Relaxed structures: SrMgSe2

Biaxial strain was applied to SrMgSe2 in the (0001) plane. Positive strain is tensile. Indices refer to the conventional cell of the ordered crystal (R-3m). On the cubic axes of the simpler crystal in which Mg and Sr aren't told apart, (0001) is of the type {111}. The atoms and the rest of the lattice relaxed, so that the only stress is the imposed one.

SrMgSe2 (R-3m), relaxed in LDA (GPAW):
{"group": "R-3m", "cell": {"a": 4.08, "c": 19.958}, "sites": [["Mg", "3b", 0, 0, 0.5], ["Se", "6c", 0, 0, 0.239], ["Sr", "3a", 0, 0, 0]]}

SrMgSe2 (R-3m), relaxed in vdW-DF3-opt1 (Quantum ESPRESSO):
{"group": "R-3m", "cell": {"a": 4.127, "c": 20.192}, "sites": [["Mg", "3b", 0, 0, 0.5], ["Se", "6c", 0, 0, 0.2393], ["Sr", "3a", 0, 0, 0]]}

SrMgSe2 (R-3m), +0.5% biaxial strain in the (0001) plane, relaxed in r2SCAN (VASP):
{"group": "R-3m", "cell": {"a": 4.172, "c": 20.313}, "sites": [["Mg", "3b", 0, 0, 0.5], ["Se", "6c", 0, 0, 0.2389], ["Sr", "3a", 0, 0, 0]]}

SrMgSe2 (R-3m), +0.5% biaxial strain in the (0001) plane, relaxed in PBEsol (Quantum ESPRESSO):
{"group": "R-3m", "cell": {"a": 4.143, "c": 20.073}, "sites": [["Mg", "3b", 0, 0, 0.5], ["Se", "6c", 0, 0, 0.2393], ["Sr", "3a", 0, 0, 0]]}

SrMgSe2 (R-3m), +0.5% biaxial strain in the (0001) plane, relaxed in LDA (GPAW):
{"group": "R-3m", "cell": {"a": 4.101, "c": 19.879}, "sites": [["Mg", "3b", 0, 0, 0.5], ["Se", "6c", 0, 0, 0.2391], ["Sr", "3a", 0, 0, 0]]}

SrMgSe2 (R-3m), +0.5% biaxial strain in the (0001) plane, relaxed in vdW-DF3-opt1 (Quantum ESPRESSO):
{"group": "R-3m", "cell": {"a": 4.147, "c": 20.117}, "sites": [["Mg", "3b", 0, 0, 0.5], ["Se", "6c", 0, 0, 0.2393], ["Sr", "3a", 0, 0, 0]]}

SrMgSe2 (R-3m), +1% biaxial strain in the (0001) plane, relaxed in r2SCAN (VASP):
{"group": "R-3m", "cell": {"a": 4.193, "c": 20.244}, "sites": [["Mg", "3b", 0, 0, 0.5], ["Se", "6c", 0, 0, 0.239], ["Sr", "3a", 0, 0, 0]]}

SrMgSe2 (R-3m), +1% biaxial strain in the (0001) plane, relaxed in PBEsol (Quantum ESPRESSO):
{"group": "R-3m", "cell": {"a": 4.164, "c": 19.996}, "sites": [["Mg", "3b", 0, 0, 0.5], ["Se", "6c", 0, 0, 0.2393], ["Sr", "3a", 0, 0, 0]]}

SrMgSe2 (R-3m), +1% biaxial strain in the (0001) plane, relaxed in LDA (GPAW):
{"group": "R-3m", "cell": {"a": 4.121, "c": 19.801}, "sites": [["Mg", "3b", 0, 0, 0.5], ["Se", "6c", 0, 0, 0.2391], ["Sr", "3a", 0, 0, 0]]}

SrMgSe2 (R-3m), +1% biaxial strain in the (0001) plane, relaxed in vdW-DF3-opt1 (Quantum ESPRESSO):
{"group": "R-3m", "cell": {"a": 4.168, "c": 20.041}, "sites": [["Mg", "3b", 0, 0, 0.5], ["Se", "6c", 0, 0, 0.2393], ["Sr", "3a", 0, 0, 0]]}

SrMgSe2 (R-3m), +1.5% biaxial strain in the (0001) plane, relaxed in r2SCAN (VASP):
{"group": "R-3m", "cell": {"a": 4.214, "c": 20.175}, "sites": [["Mg", "3b", 0, 0, 0.5], ["Se", "6c", 0, 0, 0.239], ["Sr", "3a", 0, 0, 0]]}

SrMgSe2 (R-3m), +1.5% biaxial strain in the (0001) plane, relaxed in LDA (GPAW):
{"group": "R-3m", "cell": {"a": 4.142, "c": 19.721}, "sites": [["Mg", "3b", 0, 0, 0.5], ["Se", "6c", 0, 0, 0.2391], ["Sr", "3a", 0, 0, 0]]}

SrMgSe2 (R-3m), +1.5% biaxial strain in the (0001) plane, relaxed in vdW-DF3-opt1 (Quantum ESPRESSO):
{"group": "R-3m", "cell": {"a": 4.189, "c": 19.964}, "sites": [["Mg", "3b", 0, 0, 0.5], ["Se", "6c", 0, 0, 0.2394], ["Sr", "3a", 0, 0, 0]]}

SrMgSe2 (R-3m), +1.5% biaxial strain in the (0001) plane, other dimensions held, relaxed in r2SCAN (VASP):
{"group": "R-3m", "cell": {"a": 4.214, "c": 20.383}, "sites": [["Mg", "3b", 0, 0, 0.5], ["Se", "6c", 0, 0, 0.2391], ["Sr", "3a", 0, 0, 0]]}

SrMgSe2 (R-3m), +1.5% biaxial strain in the (0001) plane, other dimensions held, relaxed in LDA (GPAW):
{"group": "R-3m", "cell": {"a": 4.142, "c": 19.959}, "sites": [["Mg", "3b", 0, 0, 0.5], ["Se", "6c", 0, 0, 0.2392], ["Sr", "3a", 0, 0, 0]]}

SrMgSe2 (R-3m), +1.5% biaxial strain in the (0001) plane, other dimensions held, relaxed in vdW-DF3-opt1 (Quantum ESPRESSO):
{"group": "R-3m", "cell": {"a": 4.189, "c": 20.192}, "sites": [["Mg", "3b", 0, 0, 0.5], ["Se", "6c", 0, 0, 0.2394], ["Sr", "3a", 0, 0, 0]]}
